Computed properties of Zr2Pt2SSe7 (P3m1)

This crystal was modelled from Ti2Pt2SSe7 (P3m1; itself made from PtSe2 by substitution) by replacing Ti by Zr.

Method
Structure relaxed by PBE+D3(BJ) in the program GPAW.

Computing times, on virtual CPUs of a shared server
Method | k-points | One run
PBE+D3(BJ) (GPAW) | 10×10×2 | 3.4 min on 8 CPUs
One run is the wall time to compute the 12-atom cell from scratch, at fixed geometry with those k-points, plus any analysis of its bands, orbitals and charges, which differs between methods.

The density of states is a broadened average over interpolated bands, and can be 20% or more from the value at the Fermi level itself. The formation energy's elemental references include the S8 molecule.

Properties
Method | Formation energy (eV/atom) | Volume per atom (Å³) | Density of states within 0.4 eV of E_F (states/eV per atom)
PBE+D3(BJ) | −0.894 | 21.94 | 0.19

It has no band gap in PBE+D3(BJ), and the states at the Fermi level are mainly Zr d and Se p. The tight-binding model GFN1-xTB disagrees on the density of states within 0.4 eV of E_F, giving 0.53 states/eV per atom.

Structure
data_Zr2Pt2SSe7
_symmetry_space_group_name_H-M 'P3m1'
_symmetry_Int_Tables_number 156
_cell_length_a 3.714
_cell_length_b 3.714
_cell_length_c 22.046
_cell_angle_alpha 90
_cell_angle_beta 90
_cell_angle_gamma 120
loop_
_atom_site_label
_atom_site_fract_x
_atom_site_fract_y
_atom_site_fract_z
S1 0 0 0.9322
Zr1 0.3333 0.6667 0.9957
Zr2 0.3333 0.6667 0.5002
Se1 0 0 0.1899
Se2 0.6667 0.3333 0.07
Se3 0 0 0.427
Se4 0.6667 0.3333 0.3087
Se5 0 0 0.6919
Se6 0.6667 0.3333 0.5734
Se7 0.6667 0.3333 0.8106
Pt1 0.3333 0.6667 0.2493
Pt2 0.3333 0.6667 0.7511